Relaxed structures: Y2Si2O7

In Y2Si2O7, one O atom in 28 (site 3 of 5) was replaced by Ge or Br. All runs used one cell of 44 atoms, in which the atoms and the lattice relaxed.

Ge substituting for O (site 3 of 5) in Y2Si2O7 (P21/m), 1 in 28, relaxed in HSE06:
44
Lattice="2.7109 0 7.2015 0 7.9888 0 -10.0593 0 -0.0541" pbc="T T T"
O -6.094 4.66 0.08
O -6.094 7.323 0.08
O -1.202 4.645 0.35
O -1.202 7.339 0.35
O -8.494 5.992 0.506
Si -6.878 5.992 0.555
Si -1.715 5.992 1.063
O -3.281 5.992 1.457
Y -4.413 4.032 1.73
Y -9.389 4.09 1.669
Y -9.389 7.894 1.669
Y -4.413 7.952 1.73
O -5.316 1.997 2.282
O -0.294 1.997 2.264
O -0.702 5.992 2.42
O -7.535 0.607 2.824
O -7.535 3.387 2.824
Ge -7.152 5.992 2.796
O -2.575 0.651 2.899
O -2.575 3.344 2.899
Si -6.726 1.997 3.067
Si -1.698 1.997 3.058
Si -0.501 5.992 4.108
O -4.691 4.633 4.285
O 0.291 4.61 4.337
O -4.691 7.35 4.285
O 0.291 7.373 4.337
Si -5.562 5.992 4.395
O -6.547 1.997 4.728
O -1.443 1.997 4.744
O -1.943 5.992 4.824
Y -2.836 0.07 5.284
Y -2.836 3.924 5.284
O -6.818 5.992 5.448
Y -7.958 0.011 5.474
Y -7.958 3.983 5.474
O -4.049 1.997 5.768
O 1.004 1.997 5.881
Si -5.608 1.997 6.137
Si -0.565 1.997 6.199
O -6.204 0.697 6.873
O -1.14 0.679 6.913
O -6.204 3.297 6.873
O -1.14 3.316 6.913

Ge substituting for O (site 3 of 5) in Y2Si2O7 (P21/m), 1 in 28, relaxed in PBEsol:
44
Lattice="2.6903 0 7.1624 0 7.9573 0 -10.0244 0 -0.0381" pbc="T T T"
O -6.088 4.626 0.08
O -6.088 7.31 0.08
O -1.204 4.611 0.326
O -1.204 7.325 0.326
O -8.506 5.968 0.524
Si -6.877 5.968 0.558
Si -1.728 5.968 1.031
O -3.299 5.968 1.44
Y -4.432 4.033 1.74
Y 0.642 4.083 1.729
Y -4.432 7.903 1.74
Y 0.642 7.853 1.729
O -0.279 1.989 2.237
O -5.287 1.989 2.276
O -0.713 5.968 2.4
O -7.517 0.587 2.834
O -7.517 3.392 2.834
Ge -7.159 5.968 2.802
O -2.571 0.629 2.875
O -2.571 3.35 2.875
Si -1.695 1.989 3.027
Si -6.702 1.989 3.064
Si -0.507 5.968 4.094
O -4.677 4.593 4.261
O 0.283 4.57 4.309
O -4.677 7.343 4.261
O 0.283 7.366 4.309
Si -5.544 5.968 4.376
O -6.529 1.989 4.731
O -1.437 1.989 4.723
O -1.955 5.968 4.819
Y -2.81 0.079 5.257
Y -2.81 3.9 5.257
Y -7.911 0.021 5.443
Y -7.911 3.958 5.443
O -6.8 5.968 5.449
O -4.012 1.989 5.748
O 1.019 1.989 5.862
Si -5.572 1.989 6.142
Si -0.557 1.989 6.191
O -6.175 0.678 6.87
O -1.146 0.661 6.897
O -6.175 3.301 6.87
O -1.146 3.318 6.897

Ge substituting for O (site 3 of 5) in Y2Si2O7 (P21/m), 1 in 28, relaxed in r2SCAN:
44
Lattice="2.7073 0 7.1901 0 8.0016 0 -10.0407 0 -0.056" pbc="T T T"
O -6.099 4.665 0.077
O -6.099 7.338 0.077
O -1.209 4.65 0.336
O -1.209 7.352 0.336
O -8.501 6.001 0.504
Si -6.883 6.001 0.549
Si -1.722 6.001 1.046
O -3.287 6.001 1.448
Y -4.418 4.045 1.734
Y -9.383 4.099 1.673
Y -9.383 7.904 1.673
Y -4.418 7.957 1.734
O -5.3 2 2.278
O -0.282 2 2.251
O -0.717 6.001 2.413
O -7.521 0.609 2.833
O -7.521 3.392 2.833
Ge -7.134 6.001 2.788
O -2.56 0.648 2.887
O -2.56 3.353 2.887
Si -1.687 2 3.046
Si -6.707 2 3.068
Si -0.514 6.001 4.099
O -4.686 4.634 4.275
O 0.273 4.613 4.327
O -4.686 7.369 4.275
O 0.273 7.39 4.327
Si -5.549 6.001 4.386
O -6.517 2 4.725
O -1.422 2 4.732
O -1.956 6.001 4.818
Y -2.815 0.075 5.273
Y -2.815 3.926 5.273
Y -7.928 0.012 5.447
Y -7.928 3.988 5.447
O -6.797 6.001 5.451
O -4.023 2 5.761
O 1.019 2 5.874
Si -5.581 2 6.138
Si -0.552 2 6.195
O -6.176 0.695 6.868
O -1.131 0.679 6.905
O -6.176 3.306 6.868
O -1.131 3.322 6.905

Ge substituting for O (site 3 of 5) in Y2Si2O7 (P21/m), 1 in 28, relaxed in r2SCAN+rVV10:
44
Lattice="2.6924 0 7.1598 0 7.9834 0 -9.9971 0 -0.0513" pbc="T T T"
O -6.082 4.65 0.079
O -6.082 7.325 0.079
O -1.212 4.635 0.326
O -1.212 7.34 0.326
O -8.483 5.988 0.511
Si -6.866 5.988 0.547
Si -1.726 5.988 1.03
O -3.289 5.988 1.438
Y -4.412 4.04 1.733
Y 0.642 4.092 1.728
Y -4.412 7.935 1.733
Y 0.642 7.883 1.728
O -0.269 1.996 2.237
O -5.273 1.996 2.267
O -0.727 5.988 2.401
O -7.488 0.601 2.831
O -7.488 3.391 2.831
Ge -7.115 5.988 2.786
O -2.543 0.64 2.869
O -2.543 3.351 2.869
Si -1.676 1.996 3.029
Si -6.677 1.996 3.059
Si -0.52 5.988 4.085
O -4.668 4.615 4.256
O 0.258 4.594 4.309
O -4.668 7.36 4.256
O 0.258 7.381 4.309
Si -5.524 5.988 4.373
O -6.481 1.996 4.712
O -1.407 1.996 4.711
O -1.96 5.988 4.806
Y -2.792 0.078 5.251
Y -2.792 3.913 5.251
Y -7.885 0.014 5.418
Y -7.885 3.978 5.418
O -6.764 5.988 5.442
O -3.992 1.996 5.743
O 1.028 1.996 5.85
Si -5.548 1.996 6.125
Si -0.541 1.996 6.176
O -6.142 0.688 6.849
O -6.142 3.304 6.849
O -1.123 0.674 6.882
O -1.123 3.318 6.882
